Crystal record: WOs2Ni (P4/mmm)

WOs2Ni was derived from WFe2Ni (P4/mmm) by replacing Fe by Os.

How was it computed?
Our DFT code relaxed the cell in PBEsol, with our DFT code's soft PAW datasets, plane waves to 420 eV, Gaussian smearing of 0.1 eV. That geometry also served for the hybrid HSE06 (VASP). A copy was also relaxed with the machine-learned potential MACE-MPA-0 and r2SCAN (GPAW).

Computing times, on virtual CPUs of a shared AMD EPYC server
Method | k-points | One run
PBEsol (our DFT code) | 11×11×11 | 26 s on 1 CPU
r2SCAN (GPAW) | 11×11×11 | not given
r2SCAN-L (VASP) | 11×11×11 | not given
HSE06 (VASP) | 10×10×10 | not given
RPA@PBEsol (VASP) | n/a | not given
MACE-MPA-0 | n/a | under 1 s on 1 CPU
One run is the wall time to compute the 4-atom cell from scratch, at fixed geometry with those k-points, plus any analysis of its bands, orbitals and charges, which differs between methods. HSE06 (VASP) takes its exact exchange from every second k-point along each axis. The RPA's time for a cell covers about twenty starts of its program, on the primitive cell and several k-meshes, which count as one run.

The properties listed below are for a state with no moment on Ni. HSE06 tends to make a metal's bands too wide and its moments too large, so a GGA is often nearer to measurement. The density of states is a broadened average over interpolated bands, and can be 20% or more from the value at the Fermi level itself.

Where are the atoms?
The crystal is tetragonal, P4/mmm (No. 123), with a = 3.816 Å, c = 3.701 Å. Its sites are Os 2e (0, 1/2, 1/2); Ni 1c (1/2, 1/2, 0); W 1a (0, 0, 0).

What does the calculation predict?
Formation energy (eV/atom): PBEsol gives 0.015, MACE-MPA-0 gives 0.009, r2SCAN gives 0.030
Volume per atom (Å³): PBEsol gives 13.47, MACE-MPA-0 gives 13.69, r2SCAN gives 13.60
Bulk modulus (GPa): PBEsol gives 354, MACE-MPA-0 gives 342, r2SCAN gives 340
Density of states at E_F (states/eV per atom): PBEsol gives 0.47, HSE06 gives 0.29, r2SCAN gives 0.42
Shear modulus (GPa): PBEsol gives 186, MACE-MPA-0 gives 157, r2SCAN gives 183
Debye temperature from elasticity (K): PBEsol gives 434, MACE-MPA-0 gives 401, r2SCAN gives 431
Highest phonon at Γ (cm⁻¹): PBEsol gives 218, MACE-MPA-0 gives 197

It has no band gap in PBEsol. It has none in HSE06 either. The hybrid HSE06 in our DFT code has no result, as its electronic state failed the program's own checks.

What is known of its stability?
At 0 K, PBEsol finds no imaginary vibration at the zone centre. The RPA's numerical error is about 5 meV per atom in a crystal with a clear gap and 15 in one without (40 in a magnetic metal), or at times three times that, so it doesn't resolve smaller differences. Its formation energies count from magnetic elements whose own energies can be 0.1 to 0.2 eV per atom off. In RPA@PBEsol (VASP), at the PBEsol geometry and so with some strain energy, this crystal's formation energy from the elements is 0.063 eV/atom.